NaLi5Cl4Br2 (C2/m)

This crystal was built from Li3Cl2Br (Immm; itself made from LiCl by substitution) by replacing 16.7% of the Li by Na in an ordered pattern.

Method
PBEsol: plane-wave DFT (VASP), gave the structure
HSE06@PBE: hybrid DFT (GPAW), at the PBEsol geometry
PET-MAD-S 1.6: machine-learned potential, relaxed for itself

Computing times, on virtual CPUs of a shared Intel Xeon server
Method | k-points | One run
PBEsol (VASP) | 5×5×4 | not given
r2SCAN+D3(BJ) (VASP) | 5×5×4 | not given
HSE06@PBE (GPAW) | 3×3×2 | 64 s on 2 CPUs
PET-MAD-S 1.6 | n/a | under 1 s on 1 CPU
One run is the wall time to compute the 12-atom cell from scratch, at fixed geometry with those k-points, plus any analysis of its bands, orbitals and charges, which differs between methods.

The formation energy's elemental references include the Br2 molecule.

Structure
Monoclinic, C2/m (No. 12), with a = 6.502 Å, b = 11.226 Å, c = 6.491 Å, β = 110.3°
Na 2a (0, 0, 0)
Li 2d (0, 1/2, 1/2), 4g (0, 0.3220, 0), 4h (0, 0.1776, 1/2)
Cl 8j (0.258, 0.1745, 0.253)
Br 4i (0.261, 0, 0.738)

Na has 2 Br at 2.79 and 4 Cl at 2.73 Å; Li has 2 Br at 2.54 to 2.73 and 4 Cl at 2.46 to 2.69 Å.

Properties
Property | Method and value
Band gap (eV) | PBEsol gives 5.14, HSE06@PBE gives 6.46
Formation energy (eV/atom) | PBEsol gives −1.787, PET-MAD-S 1.6 gives −1.991
Volume per atom (Å³) | PBEsol gives 18.51, PET-MAD-S 1.6 gives 19.00
Mean static permittivity | PBEsol gives 24.5
Bulk modulus (GPa) | PBEsol gives 30, PET-MAD-S 1.6 gives 30
Harmonic-mean electron mass (m_e) | PBEsol gives 0.407

In PBEsol the gap is indirect; the valence edge is mainly Br p; the conduction edge is mainly Cl s, Br s and Li s.

Stability
At 0 K, PBEsol finds no imaginary vibration at the zone centre, though PET-MAD-S 1.6 finds a vibration that is very soft or unstable. Its PBEsol energy of mixing from Li3Cl2Br and Na3Cl2Br in the Immm structure is +10 meV/atom.